LiBrF6 (R-3)

LiBrF6 was modelled from CsBrF6 (R-3) by replacing Cs by Li.

Method
The geometry is from PBEsol (VASP, 520 eV cutoff) under symmetry constraints. Single-point runs followed with the hybrid PBE0@PBE (GPAW).

Computing times, on virtual CPUs of a shared server
Method | k-points | One run
PBEsol (VASP) | 6×6×6 | not given
TPSS (Quantum ESPRESSO) | 6×6×6 | 3.6 min on 4 CPUs
PBE0@PBE (GPAW) | 3×3×3 | not given
One run is the wall time to compute the 8-atom cell from scratch, at fixed geometry with those k-points, plus any analysis of its bands, orbitals and charges, which differs between methods.

An atom moved by 1.1 Å as the cell relaxed, so its bonds may not be those that it was built with. The cell's proportions changed by 61% as it relaxed. A machine-learned potential finds that this structure, once disturbed, distorts and gains at least 50 meV per atom. The PBE0@PBE k-mesh misses a band edge, which was reached by a step of 0.08 eV along the PBEsol bands. The formation energy's elemental references include the Br2 molecule.

Structure
{"space_group": "R-3 (No. 148, hexagonal axes)", "abc_angstrom": [8.753, 8.753, 5.48], "angles": [90, 90, 120], "sites": [["F", "18f", 0.1576, 0.1757, 0.2174], ["Br", "3a", 0, 0, 0], ["Li", "3b", 0, 0, 0.5]]}

Li has 2 Br at 2.74 and 6 F at 2.13 Å.

Properties
Property | Method and value
Band gap (eV) | PBEsol gives 3.74, PBE0@PBE gives 5.77
Formation energy (eV/atom) | PBEsol gives −1.480
Volume per atom (Å³) | PBEsol gives 15.15
Bulk modulus (GPa) | PBEsol gives 8
Mean electronic permittivity | PBEsol gives 2.25
Shear modulus (GPa) | PBEsol gives 4

In PBEsol the gap is nearly direct; the valence edge is mainly F p; the conduction edge is mainly F p and Br p. Local-orbital vdW-DF-C09 in the program SIESTA disagrees on the volume per atom, giving 13.38 Å³.

Stability
At 0 K, PBEsol finds it unstable, with imaginary vibration at the zone centre (down to 116i cm⁻¹). The machine-learned potential SevenNet-l3i5 relaxes the crystal into a higher symmetry, or very nearly so.